Relaxed structures: SnGe7SSe7

A uniaxial stress strained SnGe7SSe7 along [001]. Positive strain is tensile. Indices refer to the conventional cell of the ordered crystal (Pm). The atoms and the rest of the lattice relaxed, so that the only stress is the imposed one.

SnGe7SSe7 (Pm), -0.75% uniaxial strain along [001], relaxed in rVV10:
{"group": "Pm", "cell": {"a": 4.531, "b": 3.953, "c": 22.424, "beta": 90.4}, "sites": [["Ge", "1a", 0.6204, 0, 0.308], ["Ge", "1a", 0.621, 0, 0.8177], ["Ge", "1a", 0.8724, 0, 0.5583], ["Ge", "1a", 0.8894, 0, 0.0693], ["Ge", "1b", 0.1271, 0.5, 0.9413], ["Ge", "1b", 0.1272, 0.5, 0.4335], ["Ge", "1b", 0.3553, 0.5, 0.1895], ["S", "1a", 0.0072, 0, 0.176], ["Se", "1a", 0.507, 0, 0.4219], ["Se", "1a", 0.5092, 0, 0.9313], ["Se", "1a", 0.9689, 0, 0.6735], ["Se", "1b", 0.0008, 0.5, 0.3185], ["Se", "1b", 0.0034, 0.5, 0.8265], ["Se", "1b", 0.4894, 0.5, 0.5668], ["Se", "1b", 0.5049, 0.5, 0.0764], ["Sn", "1b", 0.3963, 0.5, 0.6915]]}

SnGe7SSe7 (Pm), +0.75% uniaxial strain along [001], relaxed in rVV10:
{"group": "Pm", "cell": {"a": 4.496, "b": 3.959, "c": 22.764, "beta": 90.56}, "sites": [["Ge", "1a", 0.6192, 0, 0.8188], ["Ge", "1a", 0.6235, 0, 0.3098], ["Ge", "1a", 0.8687, 0, 0.5595], ["Ge", "1a", 0.8881, 0, 0.0703], ["Ge", "1b", 0.1268, 0.5, 0.9397], ["Ge", "1b", 0.1311, 0.5, 0.4322], ["Ge", "1b", 0.3564, 0.5, 0.1883], ["S", "1a", 0.0033, 0, 0.1758], ["Se", "1a", 0.5127, 0, 0.9311], ["Se", "1a", 0.5151, 0, 0.4223], ["Se", "1a", 0.9637, 0, 0.6733], ["Se", "1b", 0.006, 0.5, 0.8263], ["Se", "1b", 0.0088, 0.5, 0.3186], ["Se", "1b", 0.4818, 0.5, 0.5671], ["Se", "1b", 0.4992, 0.5, 0.0764], ["Sn", "1b", 0.3955, 0.5, 0.6906]]}

SnGe7SSe7 (Pm), +1.5% uniaxial strain along [001], relaxed in rVV10:
{"group": "Pm", "cell": {"a": 4.48, "b": 3.964, "c": 22.933, "beta": 90.69}, "sites": [["Ge", "1a", 0.619, 0, 0.8194], ["Ge", "1a", 0.6256, 0, 0.3107], ["Ge", "1a", 0.8667, 0, 0.56], ["Ge", "1a", 0.8861, 0, 0.0708], ["Ge", "1b", 0.1275, 0.5, 0.9388], ["Ge", "1b", 0.1338, 0.5, 0.4315], ["Ge", "1b", 0.356, 0.5, 0.1877], ["S", "1a", 0.0009, 0, 0.1757], ["Se", "1a", 0.5149, 0, 0.9309], ["Se", "1a", 0.5195, 0, 0.4225], ["Se", "1a", 0.9613, 0, 0.6733], ["Se", "1b", 0.0075, 0.5, 0.8262], ["Se", "1b", 0.0127, 0.5, 0.3186], ["Se", "1b", 0.478, 0.5, 0.5673], ["Se", "1b", 0.4954, 0.5, 0.0764], ["Sn", "1b", 0.3951, 0.5, 0.6902]]}

SnGe7SSe7 (Pm), +1.5% uniaxial strain along [001], other dimensions held, relaxed in rVV10:
{"group": "Pm", "cell": {"a": 4.516, "b": 3.955, "c": 22.933, "beta": 90.48}, "sites": [["Ge", "1a", 0.6212, 0, 0.8192], ["Ge", "1a", 0.6262, 0, 0.3104], ["Ge", "1a", 0.8661, 0, 0.5601], ["Ge", "1a", 0.8868, 0, 0.0708], ["Ge", "1b", 0.1286, 0.5, 0.939], ["Ge", "1b", 0.1336, 0.5, 0.4317], ["Ge", "1b", 0.3542, 0.5, 0.1876], ["S", "1a", 0.0024, 0, 0.1756], ["Se", "1a", 0.5139, 0, 0.9308], ["Se", "1a", 0.5173, 0, 0.4223], ["Se", "1a", 0.9611, 0, 0.6731], ["Se", "1b", 0.007, 0.5, 0.8264], ["Se", "1b", 0.0107, 0.5, 0.3188], ["Se", "1b", 0.4802, 0.5, 0.5675], ["Se", "1b", 0.4992, 0.5, 0.0767], ["Sn", "1b", 0.3914, 0.5, 0.69]]}
